Relaxed structures: CuRuRhNiAl4

Shear strain was applied to CuRuRhNiAl4 between [100] and [010]. The strain is the decrease of the right angle between them, in hundredths of a radian. Indices refer to the conventional cell of the ordered crystal (Pmm2). Only the atoms relaxed in the strained cells.

CuRuRhNiAl4 (Pmm2), relaxed in r2SCAN (VASP):
{"group": "Pmm2", "cell": {"a": 2.991, "b": 4.14, "c": 8.285}, "sites": [["Al", "1a", 0, 0, 0.0017], ["Al", "1a", 0, 0, 0.4971], ["Al", "1b", 0, 0.5, 0.2576], ["Al", "1b", 0, 0.5, 0.7432], ["Cu", "1d", 0.5, 0.5, 0.0014], ["Ni", "1d", 0.5, 0.5, 0.5012], ["Rh", "1c", 0.5, 0, 0.7484], ["Ru", "1c", 0.5, 0, 0.2495]]}

CuRuRhNiAl4 (Pmm2), relaxed in PBEsol (VASP):
{"group": "Pmm2", "cell": {"a": 2.982, "b": 4.139, "c": 8.285}, "sites": [["Al", "1a", 0, 0, 0.0015], ["Al", "1a", 0, 0, 0.4972], ["Al", "1b", 0, 0.5, 0.2577], ["Al", "1b", 0, 0.5, 0.7431], ["Cu", "1d", 0.5, 0.5, 0.0014], ["Ni", "1d", 0.5, 0.5, 0.5011], ["Rh", "1c", 0.5, 0, 0.7486], ["Ru", "1c", 0.5, 0, 0.2493]]}

CuRuRhNiAl4 (Pmm2), +0.75% shear strain between [100] and [010], relaxed in r2SCAN (VASP):
{"group": "P2", "cell": {"a": 2.99, "b": 8.285, "c": 4.14, "beta": 90.43}, "sites": [["Al", "1a", 0, 0.0017, 0], ["Al", "1a", 0, 0.4971, 0], ["Al", "1b", 0, 0.2576, 0.5], ["Al", "1b", 0, 0.7432, 0.5], ["Cu", "1d", 0.5, 0.0014, 0.5], ["Ni", "1d", 0.5, 0.5012, 0.5], ["Rh", "1c", 0.5, 0.7484, 0], ["Ru", "1c", 0.5, 0.2495, 0]]}

CuRuRhNiAl4 (Pmm2), +0.75% shear strain between [100] and [010], relaxed in PBEsol (VASP):
{"group": "P2", "cell": {"a": 2.982, "b": 8.285, "c": 4.139, "beta": 90.43}, "sites": [["Al", "1a", 0, 0.0015, 0], ["Al", "1a", 0, 0.4972, 0], ["Al", "1b", 0, 0.2577, 0.5], ["Al", "1b", 0, 0.7431, 0.5], ["Cu", "1d", 0.5, 0.0014, 0.5], ["Ni", "1d", 0.5, 0.5011, 0.5], ["Rh", "1c", 0.5, 0.7486, 0], ["Ru", "1c", 0.5, 0.2493, 0]]}

CuRuRhNiAl4 (Pmm2), +1.5% shear strain between [100] and [010], relaxed in r2SCAN (VASP):
{"group": "P2", "cell": {"a": 2.991, "b": 8.285, "c": 4.14, "beta": 90.86}, "sites": [["Al", "1a", 0, 0.0016, 0], ["Al", "1a", 0, 0.4971, 0], ["Al", "1b", 0, 0.2576, 0.5], ["Al", "1b", 0, 0.7432, 0.5], ["Cu", "1d", 0.5, 0.0014, 0.5], ["Ni", "1d", 0.5, 0.5012, 0.5], ["Rh", "1c", 0.5, 0.7483, 0], ["Ru", "1c", 0.5, 0.2496, 0]]}

CuRuRhNiAl4 (Pmm2), +1.5% shear strain between [100] and [010], relaxed in PBEsol (VASP):
{"group": "P2", "cell": {"a": 2.982, "b": 8.285, "c": 4.139, "beta": 90.86}, "sites": [["Al", "1a", 0, 0.0015, 0], ["Al", "1a", 0, 0.4972, 0], ["Al", "1b", 0, 0.2577, 0.5], ["Al", "1b", 0, 0.7431, 0.5], ["Cu", "1d", 0.5, 0.0014, 0.5], ["Ni", "1d", 0.5, 0.5011, 0.5], ["Rh", "1c", 0.5, 0.7486, 0], ["Ru", "1c", 0.5, 0.2493, 0]]}

CuRuRhNiAl4 (Pmm2), +2.25% shear strain between [100] and [010], relaxed in r2SCAN (VASP):
{"group": "P2", "cell": {"a": 2.991, "b": 8.285, "c": 4.14, "beta": 91.29}, "sites": [["Al", "1a", 0, 0.0017, 0], ["Al", "1a", 0, 0.4971, 0], ["Al", "1b", 0, 0.2576, 0.5], ["Al", "1b", 0, 0.7431, 0.5], ["Cu", "1d", 0.5, 0.0014, 0.5], ["Ni", "1d", 0.5, 0.5012, 0.5], ["Rh", "1c", 0.5, 0.7484, 0], ["Ru", "1c", 0.5, 0.2495, 0]]}

CuRuRhNiAl4 (Pmm2), +2.25% shear strain between [100] and [010], relaxed in PBEsol (VASP):
{"group": "P2", "cell": {"a": 2.982, "b": 8.285, "c": 4.14, "beta": 91.29}, "sites": [["Al", "1a", 0, 0.0015, 0], ["Al", "1a", 0, 0.4972, 0], ["Al", "1b", 0, 0.2577, 0.5], ["Al", "1b", 0, 0.7431, 0.5], ["Cu", "1d", 0.5, 0.0014, 0.5], ["Ni", "1d", 0.5, 0.5011, 0.5], ["Rh", "1c", 0.5, 0.7486, 0], ["Ru", "1c", 0.5, 0.2493, 0]]}
